Trigonal RaSrSTe from first principles

This crystal was derived from BaSrSTe (R3m) by replacing Ba by Ra.

The geometry is from HSE06 (our DFT code, 540 eV cutoff) under symmetry constraints. Values from r2SCAN (our DFT code), the machine-learned potential PET-MAD-S 1.6+D3(BJ) and MS1 (VASP) follow a separate relaxation.

Computing times, on virtual CPUs of a shared AMD EPYC server
Method | k-points | One run
HSE06 (our DFT code) | 4×4×4 | 61 s on 2 CPUs
r2SCAN (our DFT code) | 8×8×8 | 91 s on 1 CPU
MS1 (VASP) | 8×8×8 | not given
r2SCAN+rVV10 (our DFT code) | 8×8×8 | 61 s on 1 CPU
PET-MAD-S 1.6+D3(BJ) | n/a | under 1 s on 1 CPU
One run is the wall time to compute the 4-atom cell from scratch, at fixed geometry with those k-points, plus any analysis of its bands, orbitals and charges, which differs between methods. Semilocal runs correct the energies, forces and stresses of HSE06 (our DFT code) for a coarse k-mesh, and a single run's time leaves them out.

Spin-orbit coupling is left out of the properties listed below, though the crystal holds Ra and Te. The formation energy's elemental references include the S8 molecule. MS1 is a meta-GGA “made simple”, with one fitted parameter. MS1 typically makes a semiconductor's gap 0.6 eV too narrow. The HSE06 k-mesh is coarse, which can put its gap about 0.05 eV off.

The crystal is trigonal (R3m). Its primitive cell in extended XYZ format, in Å:
4
Lattice="-2.3368 4.0474 0 2.3368 4.0474 0 2.3368 -1.3491 -7.7366" pbc="T T T"
S 0 2.698 -1.884
Sr 0 5.397 -3.523
Te 2.337 4.047 -5.459
Ra 2.337 4.047 -0.001

Ra has 3 S at 3.29 and 3 Te at 3.53 Å; Sr has 3 S at 3.16 and 3 Te at 3.32 Å.

Property | HSE06 | r2SCAN | PET-MAD-S 1.6+D3(BJ) | MS1
Band gap (eV) | 2.50 | 2.12 | n/a | 2.23
Formation energy (eV/atom) | −2.028 | −2.148 | −2.175 | −1.978
Volume per atom (Å³) | 36.59 | 36.87 | 35.90 | 37.10
Bulk modulus (GPa) | 37 | 37 | 41 | n/a
Harmonic-mean electron mass (m_e) | 0.404 | 0.419 | n/a | 0.428
Harmonic-mean hole mass (m_e) | 0.50 | 0.53 | n/a | 0.55
Shear modulus (GPa) | 21 | 22 | 19 | n/a
Debye temperature from elasticity (K) | 199 | 201 | 186 | n/a
Highest TO phonon at Γ (cm⁻¹) | n/a | n/a | 194 | n/a

In HSE06 the gap is indirect.

At 0 K, PBEsol in our DFT code finds no imaginary vibration at the zone centre.